Relaxed structures: PtNi3

Films of PtNi3 with (100) faces were cut to different thicknesses. Each has the bulk's composition, and bare surfaces. Indices refer to the conventional cell of the ordered crystal (C2/m). On the cubic axes of the simpler crystal in which Ni and Pt aren't told apart, (100) is of the type {111}. The in-plane lattice was held at the bulk's, and all atoms relaxed.

PtNi3 (C2/m), spin-polarized, relaxed in PBE:
{"group": "C2/m", "cell": {"a": 8.95, "b": 5.167, "c": 4.468, "beta": 108.92}, "sites": [["Ni", "4i", 0.122, 0, 0.7435], ["Ni", "8j", 0.1233, 0.2446, 0.2525], ["Pt", "4i", 0.1299, 0.5, 0.7607]]}

The (100) surface of PtNi3 (C2/m), 4.2 Å film, spin-polarized, relaxed in PBE:
8
Lattice="5.1669 0 0 0 4.4677 0 0 0 15.1984" pbc="T T F"
Pt 0 4.464 6.495
Ni 2.583 0.026 6.606
Ni 1.334 2.264 6.594
Ni 3.833 2.264 6.594
Ni 2.583 1.545 8.592
Ni 1.334 3.775 8.604
Ni 3.833 3.775 8.604
Pt 0 1.575 8.703

The (100) surface of PtNi3 (C2/m), 8.5 Å film, spin-polarized, relaxed in PBE:
16
Lattice="5.1669 0 0 0 4.4677 0 0 0 19.4313" pbc="T T F"
Pt 0 0.004 6.494
Ni 2.583 0.041 6.618
Ni 1.338 2.27 6.604
Ni 3.829 2.27 6.604
Ni 2.583 1.519 8.649
Ni 1.315 3.791 8.644
Ni 3.852 3.791 8.644
Pt 0 1.57 8.712
Pt 2.583 3.021 10.719
Ni 1.269 0.8 10.787
Ni 3.898 0.8 10.787
Ni 0 3.072 10.782
Ni 0 0.083 12.813
Ni 1.245 2.321 12.827
Ni 3.922 2.321 12.827
Pt 2.583 0.119 12.937

The (100) surface of PtNi3 (C2/m), 12.7 Å film, spin-polarized, relaxed in PBE:
24
Lattice="5.1669 0 0 0 4.4677 0 0 0 23.6643" pbc="T T F"
Pt 0 0.002 6.493
Ni 2.583 0.034 6.615
Ni 1.34 2.269 6.602
Ni 3.827 2.269 6.602
Ni 2.583 1.517 8.643
Ni 1.313 3.793 8.643
Ni 3.854 3.793 8.643
Pt 0 1.574 8.708
Pt 2.583 3.021 10.726
Ni 1.266 0.801 10.791
Ni 3.901 0.801 10.791
Ni 0 3.073 10.797
Ni 0 0.07 12.867
Pt 2.583 0.122 12.938
Ni 1.266 2.342 12.873
Ni 3.901 2.342 12.873
Pt 0 1.569 14.957
Ni 2.583 1.626 15.022
Ni 1.313 3.817 15.021
Ni 3.854 3.817 15.021
Ni 2.583 3.109 17.049
Ni 1.34 0.874 17.062
Ni 3.827 0.874 17.062
Pt 0 3.142 17.172
